Relaxed structures: Sr16Cu15Pd

A second Pd atom was put on Cu sites at different distances from the first, in Pd-doped SrCu. All runs used one cell of 32 atoms, in which the atoms and the lattice relaxed.

Sr16Cu15Pd (P-6m2), relaxed in r2SCAN:
{"group": "P-6m2", "cell": {"a": 8.578, "c": 15.776}, "sites": [["Cu", "1c", "1/3", "2/3", 0], ["Cu", "1d", "1/3", "2/3", 0.5], ["Cu", "1f", "2/3", "1/3", 0.5], ["Cu", "3j", 0.0007, 0.5003, 0], ["Cu", "3j", 0.3422, 0.1711, 0], ["Cu", "3k", 0.1667, 0.3334, 0.5], ["Cu", "3k", 0.3333, 0.1667, 0.5], ["Pd", "1a", 0, 0, 0], ["Sr", "2g", 0, 0, 0.372], ["Sr", "2i", "2/3", "1/3", 0.1279], ["Sr", "6n", 0.1655, 0.331, 0.1267], ["Sr", "6n", 0.5, 0, 0.3718]]}

Sr16Cu15Pd (P-6m2), relaxed in PBEsol:
{"group": "P-6m2", "cell": {"a": 8.496, "c": 15.413}, "sites": [["Cu", "1c", "1/3", "2/3", 0], ["Cu", "1d", "1/3", "2/3", 0.5], ["Cu", "1f", "2/3", "1/3", 0.5], ["Cu", "3j", 0.0011, 0.5006, 0], ["Cu", "3j", 0.3425, 0.1712, 0], ["Cu", "3k", 0.1667, 0.3334, 0.5], ["Cu", "3k", 0.3333, 0.1666, 0.5], ["Pd", "1a", 0, 0, 0], ["Sr", "2g", 0, 0, 0.3717], ["Sr", "2i", "2/3", "1/3", 0.1286], ["Sr", "6n", 0.1656, 0.3312, 0.1273], ["Sr", "6n", 0.5, 0, 0.3715]]}

Sr8Cu7Pd (Amm2), close pair, relaxed in r2SCAN:
{"group": "Amm2", "cell": {"a": 15.732, "b": 8.615, "c": 14.911}, "sites": [["Cu", "2a", 0, 0, 0.5007], ["Cu", "2a", 0, 0, 0.666], ["Cu", "2b", 0.5, 0, 0.0001], ["Cu", "2b", 0.5, 0, 0.3334], ["Cu", "2b", 0.5, 0, 0.5001], ["Cu", "2b", 0.5, 0, 0.8333], ["Cu", "4d", 0, 0.2407, 0.7521], ["Cu", "4d", 0, 0.2407, 0.4145], ["Cu", "4e", 0.5, 0.2498, 0.5833], ["Cu", "4e", 0.5, 0.2499, 0.75], ["Pd", "2a", 0, 0, 0.174], ["Pd", "2a", 0, 0, 0.9926], ["Sr", "4c", 0.1276, 0, 0.8342], ["Sr", "4c", 0.1276, 0, 0.3324], ["Sr", "4c", 0.3719, 0, 0.6666], ["Sr", "4c", 0.3724, 0, 0.1666], ["Sr", "8f", 0.1256, 0.2458, 0.0833], ["Sr", "8f", 0.3723, 0.2499, 0.9167]]}

Sr8Cu7Pd (Amm2), close pair, relaxed in PBEsol:
{"group": "Amm2", "cell": {"a": 15.334, "b": 8.541, "c": 14.788}, "sites": [["Cu", "2a", 0, 0, 0.5008], ["Cu", "2a", 0, 0, 0.6658], ["Cu", "2b", 0.5, 0, 0.0001], ["Cu", "2b", 0.5, 0, 0.3334], ["Cu", "2b", 0.5, 0, 0.5001], ["Cu", "2b", 0.5, 0, 0.8333], ["Cu", "4d", 0, 0.2407, 0.7521], ["Cu", "4d", 0, 0.2407, 0.4145], ["Cu", "4e", 0.5, 0.2499, 0.5834], ["Cu", "4e", 0.5, 0.2499, 0.75], ["Pd", "2a", 0, 0, 0.1737], ["Pd", "2a", 0, 0, 0.9929], ["Sr", "4c", 0.1282, 0, 0.8343], ["Sr", "4c", 0.1282, 0, 0.3323], ["Sr", "4c", 0.3717, 0, 0.6666], ["Sr", "4c", 0.3721, 0, 0.1666], ["Sr", "8f", 0.1263, 0.2459, 0.0833], ["Sr", "8f", 0.3719, 0.25, 0.9168]]}

Sr8Cu7Pd (Pmm2), middle pair, relaxed in r2SCAN:
{"group": "Pmm2", "cell": {"a": 4.302, "b": 15.71, "c": 7.472}, "sites": [["Cu", "1a", 0, 0, 0.0099], ["Cu", "1b", 0, 0.5, 0.3327], ["Cu", "1b", 0, 0.5, 0.9997], ["Cu", "1c", 0.5, 0, 0.1658], ["Cu", "1c", 0.5, 0, 0.4902], ["Cu", "1d", 0.5, 0.5, 0.4996], ["Cu", "1d", 0.5, 0.5, 0.8329], ["Pd", "1a", 0, 0, 0.6699], ["Sr", "2g", 0, 0.1269, 0.336], ["Sr", "2g", 0, 0.3723, 0.6662], ["Sr", "2h", 0.5, 0.1258, 0.8312], ["Sr", "2h", 0.5, 0.372, 0.1663]]}

Sr8Cu7Pd (Pmm2), middle pair, relaxed in PBEsol:
{"group": "Pmm2", "cell": {"a": 4.266, "b": 15.314, "c": 7.406}, "sites": [["Cu", "1a", 0, 0, 0.167], ["Cu", "1a", 0, 0, 0.5002], ["Cu", "1b", 0, 0.5, 0.5097], ["Cu", "1b", 0, 0.5, 0.8345], ["Cu", "1c", 0.5, 0, 0.0002], ["Cu", "1c", 0.5, 0, 0.6672], ["Cu", "1d", 0.5, 0.5, 0.9902], ["Pd", "1d", 0.5, 0.5, 0.3303], ["Sr", "2g", 0, 0.1283, 0.8336], ["Sr", "2g", 0, 0.3734, 0.1689], ["Sr", "2h", 0.5, 0.1281, 0.3337], ["Sr", "2h", 0.5, 0.3723, 0.6641]]}

Sr8Cu7Pd (P-6m2), far pair, relaxed in r2SCAN:
{"group": "P-6m2", "cell": {"a": 8.623, "c": 15.692}, "sites": [["Cu", "1d", "1/3", "2/3", 0.5], ["Cu", "1f", "2/3", "1/3", 0.5], ["Cu", "3j", 0.3413, 0.1706, 0], ["Cu", "3j", 0.504, 0.008, 0], ["Cu", "3k", 0.1667, 0.3334, 0.5], ["Cu", "3k", 0.3332, 0.1666, 0.5], ["Pd", "1a", 0, 0, 0], ["Pd", "1c", "1/3", "2/3", 0], ["Sr", "2g", 0, 0, 0.3722], ["Sr", "2i", "2/3", "1/3", 0.1277], ["Sr", "6n", 0.1667, 0.3334, 0.1255], ["Sr", "6n", 0.5, 0, 0.3722]]}

Sr8Cu7Pd (P-6m2), far pair, relaxed in PBEsol:
{"group": "P-6m2", "cell": {"a": 8.545, "c": 15.307}, "sites": [["Cu", "1d", "1/3", "2/3", 0.5], ["Cu", "1f", "2/3", "1/3", 0.5], ["Cu", "3j", 0.3411, 0.1705, 0], ["Cu", "3j", 0.5039, 0.0078, 0], ["Cu", "3k", 0.1667, 0.3334, 0.5], ["Cu", "3k", 0.3332, 0.1666, 0.5], ["Pd", "1a", 0, 0, 0], ["Pd", "1c", "1/3", "2/3", 0], ["Sr", "2g", 0, 0, 0.3719], ["Sr", "2i", "2/3", "1/3", 0.1285], ["Sr", "6n", 0.1667, 0.3334, 0.1264], ["Sr", "6n", 0.5, 0, 0.3718]]}
